Cs2Eu2PAs (P4mm)

This crystal was derived from Cs2Ca2PAs (P4mm) by replacing Ca by Eu.

Method
Structure relaxed by PBEsol in the program VASP. Also run on that structure: MGGAC (VASP). Relaxed separately: the machine-learned potential MACE-MPA-0 and r2SCAN (VASP).

Computing times, on virtual CPUs of a shared AMD EPYC server
Method | k-points | One run
PBEsol (VASP) | 7×7×5 | 3.9 min on 6 CPUs
r2SCAN (VASP) | 7×7×5 | 4.3 min on 16 CPUs
MGGAC (VASP) | 7×7×5 | 49 min on 2 CPUs
HSE06 (VASP) | 6×6×6 | 47 min on 16 CPUs
MACE-MPA-0 | n/a | under 1 s on 1 CPU
One run is the wall time to compute the 6-atom cell from scratch, at fixed geometry with those k-points, plus any analysis of its bands, orbitals and charges, which differs between methods. HSE06 (VASP) takes its exact exchange from every second k-point along each axis.

The formation energy's elemental references include orthorhombic P. Optical values are for the mean permittivity over polarisations, from direct transitions, broadened by 0.1 eV or more, and lack excitons, local fields and phonons. They have a k-mesh of their own, which can leave them a few per cent off. The onset of absorption is not the band gap. In tests on known crystals, it was typically 23% too low in PBEsol and 8% too low in r2SCAN. Where d or f shells are partly filled, semilocal DFT can put their empty levels several eV too low, or make an insulator a metal, and the spectrum is then far off. They have a k-mesh of their own (12×12×8), which can leave them a few per cent off. In tests on transparent crystals, the index at 589 nm was typically 11% too high in PBEsol and 6% too high in r2SCAN. PBEsol: Without U the 4f levels lie too near the Fermi level. r2SCAN: Without U the 4f levels lie too near the Fermi level. MGGAC: Without U the 4f levels lie too near the Fermi level. MGGAC is a meta-GGA whose exchange comes from a model hole and depends on the kinetic energy density alone. Bulk Cs2Eu2PAs was computed with parallel spins. At its relaxed geometry under PBEsol, one antiparallel start ends about 45 meV per magnetic atom higher, and no other order was tried.

Structure
{"space_group": "P4mm (No. 99)", "abc_angstrom": [5.154, 5.154, 8.113], "angles": [90, 90, 90], "sites": [["P", "1b", 0.5, 0.5, 0.8092], ["Eu", "2c", 0, 0.5, 0.6366], ["As", "1a", 0, 0, 0.444], ["Cs", "1a", 0, 0, 0.0051], ["Cs", "1b", 0.5, 0.5, 0.2532]]}

Stability
At 0 K, MACE-MPA-0 finds no imaginary vibration in a supercell of 48 atoms.

Properties
Property | PBEsol | MACE-MPA-0 | r2SCAN | MGGAC
Band gap (eV) | 0.00 | n/a | 0.13 | 0.00
Formation energy (eV/atom) | −0.800 | −0.741 | −0.975 | n/a
Spin moment per atom (μB) | 2.33 | n/a | 2.33 | 2.33
Volume per atom (Å³) | 35.91 | 38.50 | 38.20 | n/a
Onset of strong absorption (10 per μm), in eV | n/a | n/a | 2.36 | n/a
Reflectance at 589 nm (%) | 27.8 | n/a | 23.1 | 18.7

It has no band gap in PBEsol, and the states at the Fermi level are mainly Eu f.